Relaxed structures: PdSeS

One point defect at a time was put into PdSeS: S-on-Se antisite; Pd vacancy (site 2 of 2). The perfect cell has 24 atoms. Its lattice was held, and the atoms relaxed.

PdSeS (P21/c), relaxed in rev-vdW-DF2 (VASP):
{"group": "P2_1/c", "cell": {"a": 5.74, "b": 7.56, "c": 5.652, "beta": 90.53}, "sites": [["Pd", "2a", 0, 0, 0], ["Pd", "2d", 0.5, 0, 0.5], ["S", "4e", 0.1129, 0.5765, 0.8919], ["Se", "4e", 0.3867, 0.1075, 0.8931]]}

A neutral S-on-Se antisite in PdSeS (P21/c), 24-atom cell, relaxed in rev-vdW-DF2 (VASP):
24
Lattice="-5.714 0 5.6255 5.7662 0 5.6789 0.0261 7.5603 5.6522" pbc="T T T"
S 0.669 0.555 3.417
Se -2.167 0.764 5.004
S -0.636 4.366 5.05
Se 3.52 0.755 5.08
Pd 0.019 7.52 5.645
Pd -2.847 3.773 5.652
S 0.676 3.213 6.275
Se -2.181 2.959 7.872
Se 3.55 2.994 7.903
S -0.617 6.956 7.851
Pd 2.9 0.004 8.442
Pd 0.037 3.789 8.489
Pd 2.912 7.521 8.49
S 0.684 0.571 9.092
Se -3.476 4.597 9.062
Se 2.254 4.612 9.124
S -0.599 4.367 10.701
Pd -2.822 3.801 11.301
Pd 0.097 7.557 11.298
S 0.702 3.206 11.931
Se -3.457 6.731 11.877
S 2.257 6.899 11.934
S -0.571 6.978 13.503
Pd 0.061 3.799 14.139

A neutral Pd vacancy (site 2 of 2) in PdSeS (P21/c), 24-atom cell, relaxed in rev-vdW-DF2 (VASP):
23
Lattice="-5.714 0 5.6255 5.7662 0 5.6789 0.0261 7.5603 5.6522" pbc="T T T"
Pd 0 0 0
Pd -2.857 0 2.813
Pd 2.883 0 2.839
Pd 0.013 3.78 2.826
S 0.645 0.608 3.44
Se -2.184 0.871 5.013
S -0.575 4.402 5.022
Se 3.511 0.794 5.107
Pd 0.026 0 5.652
Pd 2.896 3.78 5.666
S 0.674 3.276 6.232
Se -2.103 2.715 7.797
S -0.615 6.996 7.873
Se 3.462 3.214 8.008
Pd 0.039 3.78 8.478
Se -3.384 4.346 8.949
S 0.693 0.564 9.084
Se 2.181 4.845 9.159
S -0.596 4.284 10.724
Se -3.433 6.767 11.849
S 0.653 3.158 11.934
Se 2.263 6.689 11.943
S -0.567 6.952 13.516
